Relaxed structures: Zn2STe

In Zn2STe, every Zn atom was replaced by Cd or Hg. Each began in the structure of Zn2STe, and the atoms and the lattice relaxed within its symmetry.

Zn2STe (R3m), relaxed in r2SCAN (our DFT code):
{"group": "R3m", "cell": {"a": 4.076, "c": 19.977}, "sites": [["S", "3a", 0, 0, 0.8754], ["Te", "3a", 0, 0, 0.3738], ["Zn", "3a", 0, 0, 0.2416], ["Zn", "3a", 0, 0, 0.7592]]}

Zn2STe (R3m), relaxed in PBEsol+U (VASP):
{"group": "R3m", "cell": {"a": 4.003, "c": 19.654}, "sites": [["S", "3a", 0, 0, 0.1243], ["Te", "3a", 0, 0, 0.6266], ["Zn", "3a", 0, 0, 0.2401], ["Zn", "3a", 0, 0, 0.759]]}

Zn2STe (R3m), relaxed in AM05 (SIESTA):
{"group": "R3m", "cell": {"a": 4.049, "c": 19.859}, "sites": [["S", "3a", 0, 0, 0.8762], ["Te", "3a", 0, 0, 0.3733], ["Zn", "3a", 0, 0, 0.2403], ["Zn", "3a", 0, 0, 0.7602]]}

Cd2STe (R3m), relaxed in r2SCAN (our DFT code):
{"group": "R3m", "cell": {"a": 4.391, "c": 21.613}, "sites": [["Cd", "3a", 0, 0, 0.2411], ["Cd", "3a", 0, 0, 0.7581], ["S", "3a", 0, 0, 0.1237], ["Te", "3a", 0, 0, 0.627]]}

Cd2STe (R3m), relaxed in PBEsol+U (VASP):
{"group": "R3m", "cell": {"a": 4.355, "c": 21.448}, "sites": [["Cd", "3a", 0, 0, 0.2411], ["Cd", "3a", 0, 0, 0.7581], ["S", "3a", 0, 0, 0.1236], ["Te", "3a", 0, 0, 0.6272]]}

Cd2STe (R3m), relaxed in AM05 (SIESTA):
{"group": "R3m", "cell": {"a": 4.342, "c": 21.458}, "sites": [["Cd", "3a", 0, 0, 0.2405], ["Cd", "3a", 0, 0, 0.7586], ["S", "3a", 0, 0, 0.1236], ["Te", "3a", 0, 0, 0.6273]]}

Hg2STe (R3m), relaxed in r2SCAN (our DFT code):
{"group": "R3m", "cell": {"a": 4.421, "c": 21.734}, "sites": [["Hg", "3a", 0, 0, 0.2427], ["Hg", "3a", 0, 0, 0.7586], ["S", "3a", 0, 0, 0.8756], ["Te", "3a", 0, 0, 0.373]]}

Hg2STe (R3m), relaxed in AM05 (SIESTA):
{"group": "R3m", "cell": {"a": 4.361, "c": 21.4}, "sites": [["Hg", "3a", 0, 0, 0.2416], ["Hg", "3a", 0, 0, 0.7576], ["S", "3a", 0, 0, 0.1241], ["Te", "3a", 0, 0, 0.6267]]}
